Computed properties of LiHgGaF6 (P312)

LiHgGaF6 was derived from KHgGaF6 (P312) by replacing K by Li.

How was it computed?
We optimised the atoms and lattice with plane-wave PBEsol in VASP, keeping the symmetry. We then ran the hybrid HSE06 (VASP) on the result. For comparison we relaxed it with the machine-learned potential PET-MAD-S 1.6+D3(BJ).

Computing times, on virtual CPUs of a shared AMD EPYC server
Method | k-points | One run
PBEsol (VASP) | 5×5×4 | 2 min on 1 CPU
r2SCAN (VASP) | 5×5×4 | 3.4 min on 1 CPU
v2-sregTM (VASP) | 5×5×4 | 2.7 min on 1 CPU
HSE06 (VASP) | 3×3×3 | 2.6 min on 8 CPUs
DD-r2SCANH (VASP) | 3×3×3 | 2.7 min on 8 CPUs
PET-MAD-S 1.6+D3(BJ) | n/a | under 1 s on 1 CPU
One run is the wall time to compute the 9-atom cell from scratch, at fixed geometry with those k-points, plus any analysis of its bands, orbitals and charges, which differs between methods. One run of DD-r2SCANH (VASP) leaves out the run for its permittivity.

A machine-learned potential finds that this structure, once disturbed, distorts and gains at least 50 meV per atom. Spin-orbit coupling is left out of the properties listed below, though the crystal holds Hg.

Where are the atoms?
Trigonal, P312 (No. 149), with a = 5.453 Å, c = 4.464 Å
F 6l (0.3644, 0.3115, 0.259)
Li 1a (0, 0, 0)
Ga 1f (2/3, 1/3, 1/2)
Hg 1d (1/3, 2/3, 1/2)

Li has 6 F at 2.19 Å; Ga has 6 F at 1.92 Å; Hg has 6 F at 2.29 Å.

What does the calculation predict?
Property | Method and value
Band gap (eV) | PBEsol gives 2.66, HSE06 gives 4.72
Formation energy (eV/atom) | PBEsol gives −2.251, PET-MAD-S 1.6+D3(BJ) gives −2.494
Volume per atom (Å³) | PBEsol gives 12.77, PET-MAD-S 1.6+D3(BJ) gives 12.46
Bulk modulus (GPa) | PET-MAD-S 1.6+D3(BJ) gives 50
Harmonic-mean electron mass (m_e) | PBEsol gives 0.601
Mean electronic permittivity | PBEsol gives 2.57

In PBEsol the gap is indirect; the valence edge is mainly F p and Hg d; the conduction edge is mainly Hg s and F p. The hybrid DD-r2SCANH in the program VASP disagrees on the band gap, giving 7.32 eV.

What is known of its stability?
At 0 K, PBEsol finds it unstable, with imaginary vibration at the zone centre (down to 29i cm⁻¹).